Relaxed structures: MgHgZnS3

Films of MgHgZnS3 were cut with (010) or (100) faces. Each has the bulk's composition, and bare surfaces. Indices refer to the conventional cell of the ordered crystal (Imm2). On the tetragonal axes of the simpler crystal in which Mg and Zn aren't told apart, (010) is of the type {100} and (100) is of the type {100}. The in-plane lattice was held at the bulk's, and all atoms relaxed.

The (010) surface of MgHgZnS3 (Imm2), 8.0 Å film, relaxed in HSE06 (VASP):
24
Lattice="17.0244 0 0 0 4.0016 0 0 0 18.9695" pbc="T T F"
S 7.444 0 6.328
S 12.613 0 6.304
S 1.393 0 6.36
Mg 2.501 2.001 6.917
Hg 13.903 2.001 6.944
Zn 8.371 2.001 7.021
Zn 0.097 0 8.269
Hg 5.852 0 8.257
Mg 11.366 0 8.372
S 4.278 2.001 8.545
S 15.851 2.001 8.48
S 9.965 2.001 8.663
S 1.453 0 10.306
S 12.79 0 10.424
S 7.338 0 10.49
Mg 2.854 2.001 10.598
Zn 8.609 2.001 10.701
Hg 14.364 2.001 10.713
Zn 16.883 0 11.949
Hg 5.39 0 12.026
Mg 11.013 0 12.053
S 9.905 2.001 12.61
S 15.957 2.001 12.642
S 4.101 2.001 12.666

The (010) surface of MgHgZnS3 (Imm2), 8.0 Å film, relaxed in PBEsol (GPAW):
24
Lattice="16.9557 0 0 0 3.9686 0 0 0 18.9695" pbc="T T F"
S 1.351 0 6.345
S 7.439 0 6.346
S 12.547 0 6.286
Mg 2.474 1.984 6.959
Hg 13.835 1.984 6.984
Zn 8.322 1.984 7.086
Zn 0.102 0 8.257
Hg 5.865 0 8.29
Mg 11.325 0 8.371
S 15.805 1.984 8.472
S 4.28 1.984 8.561
S 9.91 1.984 8.71
S 1.432 0 10.26
S 12.758 0 10.408
S 7.328 0 10.497
Mg 2.847 1.984 10.599
Zn 8.58 1.984 10.713
Hg 14.343 1.984 10.679
Zn 16.799 0 11.883
Hg 5.357 0 11.986
Mg 10.952 0 12.01
S 9.829 1.984 12.624
S 15.917 1.984 12.623
S 4.069 1.984 12.683

The (010) surface of MgHgZnS3 (Imm2), 8.0 Å film, relaxed in r2SCAN (VASP):
24
Lattice="17.0472 0 0 0 3.9844 0 0 0 18.9695" pbc="T T F"
S 7.475 0 6.325
S 12.604 0 6.297
S 1.393 0 6.362
Mg 2.508 1.992 6.93
Zn 8.373 1.992 7.047
Hg 13.913 1.992 6.973
Zn 0.106 0 8.259
Hg 5.883 0 8.263
Mg 11.369 0 8.369
S 15.893 1.992 8.47
S 4.281 1.992 8.562
S 9.962 1.992 8.677
S 1.438 0 10.293
S 12.805 0 10.408
S 7.369 0 10.5
Mg 2.845 1.992 10.601
Zn 8.629 1.992 10.711
Hg 14.407 1.992 10.707
Zn 16.897 0 11.923
Hg 5.389 0 11.997
Mg 11.031 0 12.039
S 9.916 1.992 12.608
S 15.999 1.992 12.644
S 4.081 1.992 12.672

The (100) surface of MgHgZnS3 (Imm2), 7.9 Å film, relaxed in HSE06 (VASP):
24
Lattice="4.0075 0 0 0 17.0244 0 0 0 18.9515" pbc="T T F"
S 0 3.95 6.231
S 0 9.735 6.302
S 0 15.919 6.462
Mg 2.004 2.891 6.933
Zn 2.004 8.783 6.89
Hg 2.004 14.589 7.039
Hg 0 5.558 8.111
Mg 0 11.236 8.21
S 2.004 7.104 8.482
S 2.004 12.599 8.492
Zn 0 17.014 8.503
S 2.004 1.28 8.704
S 0 9.792 10.247
Zn 2.004 8.502 10.448
S 0 4.087 10.459
S 0 15.617 10.47
Mg 2.004 2.724 10.742
Hg 2.004 14.07 10.841
Hg 0 6.077 11.912
Mg 0 11.403 12.018
Zn 0 0.271 12.061
S 2.004 7.407 12.489
S 2.004 1.223 12.649
S 2.004 12.462 12.72

The (100) surface of MgHgZnS3 (Imm2), 7.9 Å film, relaxed in PBEsol (GPAW):
24
Lattice="3.9805 0 0 0 16.9557 0 0 0 18.9515" pbc="T T F"
S 0 3.954 6.226
S 0 9.652 6.292
S 0 15.902 6.487
Zn 1.99 8.732 6.929
Mg 1.99 2.891 6.975
Hg 1.99 14.57 7.097
Hg 0 5.513 8.144
Mg 0 11.172 8.188
S 1.99 7.072 8.503
S 1.99 12.55 8.498
Zn 0 16.947 8.532
S 1.99 1.256 8.734
S 0 9.734 10.217
Zn 1.99 8.469 10.42
S 0 15.55 10.449
S 0 4.072 10.454
Mg 1.99 2.694 10.764
Hg 1.99 13.991 10.808
Hg 0 6.092 11.855
Zn 0 0.254 12.023
Mg 0 11.368 11.976
S 1.99 7.425 12.465
S 1.99 1.174 12.66
S 1.99 12.432 12.726

The (100) surface of MgHgZnS3 (Imm2), 7.9 Å film, relaxed in r2SCAN (VASP):
24
Lattice="3.9946 0 0 0 17.0472 0 0 0 18.9515" pbc="T T F"
S 0 3.943 6.221
S 0 9.716 6.298
S 0 15.981 6.476
Mg 1.997 2.889 6.949
Zn 1.997 8.785 6.901
Hg 1.997 14.629 7.082
Hg 0 5.564 8.09
Mg 0 11.241 8.191
Zn 0 0.004 8.513
S 1.997 7.125 8.494
S 1.997 12.603 8.488
S 1.997 1.28 8.722
S 0 9.804 10.23
Zn 1.997 8.527 10.439
S 0 4.08 10.463
S 0 15.648 10.457
Mg 1.997 2.718 10.76
Hg 1.997 14.088 10.861
Hg 0 6.105 11.87
Mg 0 11.412 12.003
Zn 0 0.261 12.051
S 1.997 7.458 12.476
S 1.997 1.193 12.653
S 1.997 12.466 12.731
